Relaxed structures: CaAgCu4

In CaAgCu4, one Ca atom in 4 was replaced by Na or Hf. All runs used one cell of 24 atoms, in which the atoms and the lattice relaxed.

CaAgCu4 (F-43m), relaxed in N12 (VASP):
{"group": "F-43m", "cell": {"a": 7.123}, "sites": [["Ag", "4d", 0.25, 0.25, 0.75], ["Ca", "4a", 0, 0, 0], ["Cu", "16e", 0.124, 0.124, 0.376]]}

CaAgCu4 (F-43m), relaxed in r2SCAN+SOC (our DFT code):
{"group": "F-43m", "cell": {"a": 7.107}, "sites": [["Ag", "4d", 0.25, 0.25, 0.75], ["Ca", "4a", 0, 0, 0], ["Cu", "16e", 0.1241, 0.1241, 0.3759]]}

CaAgCu4 (F-43m), relaxed in HSEsol (our DFT code):
{"group": "F-43m", "cell": {"a": 7.113}, "sites": [["Ag", "4d", 0.25, 0.25, 0.75], ["Ca", "4a", 0, 0, 0], ["Cu", "16e", 0.124, 0.124, 0.376]]}

CaAgCu4 (F-43m), relaxed in HSE06 (our DFT code):
{"group": "F-43m", "cell": {"a": 7.225}, "sites": [["Ag", "4d", 0.25, 0.25, 0.75], ["Ca", "4a", 0, 0, 0], ["Cu", "16e", 0.124, 0.124, 0.376]]}

Na substituting for Ca in CaAgCu4 (F-43m), 1 in 4, relaxed in r2SCAN (our DFT code):
{"group": "P-43m", "cell": {"a": 7.076}, "sites": [["Ag", "4e", 0.2458, 0.2458, 0.7542], ["Ca", "3c", 0, 0.5, 0.5], ["Cu", "4e", 0.3756, 0.3756, 0.3756], ["Cu", "12i", 0.123, 0.123, 0.3735], ["Na", "1a", 0, 0, 0]]}

Na substituting for Ca in CaAgCu4 (F-43m), 1 in 4, relaxed in PBEsol (our DFT code):
{"group": "P-43m", "cell": {"a": 7.026}, "sites": [["Ag", "4e", 0.2465, 0.2465, 0.7535], ["Ca", "3c", 0, 0.5, 0.5], ["Cu", "4e", 0.3756, 0.3756, 0.3756], ["Cu", "12i", 0.1232, 0.1232, 0.3738], ["Na", "1a", 0, 0, 0]]}

Na substituting for Ca in CaAgCu4 (F-43m), 1 in 4, relaxed in N12 (VASP):
{"group": "P-43m", "cell": {"a": 7.093}, "sites": [["Ag", "4e", 0.2463, 0.2463, 0.7537], ["Ca", "3c", 0, 0.5, 0.5], ["Cu", "4e", 0.3756, 0.3756, 0.3756], ["Cu", "12i", 0.123, 0.123, 0.3738], ["Na", "1a", 0, 0, 0]]}

Na substituting for Ca in CaAgCu4 (F-43m), 1 in 4, relaxed in r2SCAN+SOC (our DFT code):
{"group": "P-43m", "cell": {"a": 7.074}, "sites": [["Ag", "4e", 0.2458, 0.2458, 0.7542], ["Ca", "3c", 0, 0.5, 0.5], ["Cu", "4e", 0.3756, 0.3756, 0.3756], ["Cu", "12i", 0.123, 0.123, 0.3735], ["Na", "1a", 0, 0, 0]]}

Na substituting for Ca in CaAgCu4 (F-43m), 1 in 4, relaxed in HSE06 (our DFT code):
{"group": "P-43m", "cell": {"a": 7.192}, "sites": [["Ag", "4e", 0.2463, 0.2463, 0.7537], ["Ca", "3c", 0, 0.5, 0.5], ["Cu", "4e", 0.3756, 0.3756, 0.3756], ["Cu", "12i", 0.123, 0.123, 0.3736], ["Na", "1a", 0, 0, 0]]}

Hf substituting for Ca in CaAgCu4 (F-43m), 1 in 4, relaxed in r2SCAN (our DFT code):
{"group": "P-43m", "cell": {"a": 7.055}, "sites": [["Ag", "4e", 0.2462, 0.2462, 0.7539], ["Ca", "3c", 0, 0.5, 0.5], ["Cu", "4e", 0.3757, 0.3757, 0.3757], ["Cu", "12i", 0.1208, 0.1208, 0.3689], ["Hf", "1a", 0, 0, 0]]}

Hf substituting for Ca in CaAgCu4 (F-43m), 1 in 4, relaxed in PBEsol (our DFT code):
{"group": "P-43m", "cell": {"a": 7.005}, "sites": [["Ag", "4e", 0.2462, 0.2462, 0.7538], ["Ca", "3c", 0, 0.5, 0.5], ["Cu", "4e", 0.3756, 0.3756, 0.3756], ["Cu", "12i", 0.1212, 0.1212, 0.3695], ["Hf", "1a", 0, 0, 0]]}

Hf substituting for Ca in CaAgCu4 (F-43m), 1 in 4, relaxed in N12 (VASP):
{"group": "P-43m", "cell": {"a": 7.067}, "sites": [["Ag", "4e", 0.2468, 0.2468, 0.7532], ["Ca", "3c", 0, 0.5, 0.5], ["Cu", "4e", 0.3757, 0.3757, 0.3757], ["Cu", "12i", 0.1207, 0.1207, 0.3685], ["Hf", "1a", 0, 0, 0]]}

Hf substituting for Ca in CaAgCu4 (F-43m), 1 in 4, relaxed in r2SCAN+SOC (our DFT code):
{"group": "P-43m", "cell": {"a": 7.054}, "sites": [["Ag", "4e", 0.246, 0.246, 0.754], ["Ca", "3c", 0, 0.5, 0.5], ["Cu", "4e", 0.3757, 0.3757, 0.3757], ["Cu", "12i", 0.1208, 0.1208, 0.3688], ["Hf", "1a", 0, 0, 0]]}

Hf substituting for Ca in CaAgCu4 (F-43m), 1 in 4, relaxed in HSEsol (our DFT code):
{"group": "P-43m", "cell": {"a": 7.055}, "sites": [["Ag", "4e", 0.2448, 0.2448, 0.7552], ["Ca", "3c", 0, 0.5, 0.5], ["Cu", "4e", 0.3758, 0.3758, 0.3758], ["Cu", "12i", 0.1209, 0.1209, 0.369], ["Hf", "1a", 0, 0, 0]]}

Hf substituting for Ca in CaAgCu4 (F-43m), 1 in 4, relaxed in HSE06 (our DFT code):
{"group": "P-43m", "cell": {"a": 7.162}, "sites": [["Ag", "4e", 0.2444, 0.2444, 0.7556], ["Ca", "3c", 0, 0.5, 0.5], ["Cu", "4e", 0.3757, 0.3757, 0.3757], ["Cu", "12i", 0.1206, 0.1206, 0.3682], ["Hf", "1a", 0, 0, 0]]}
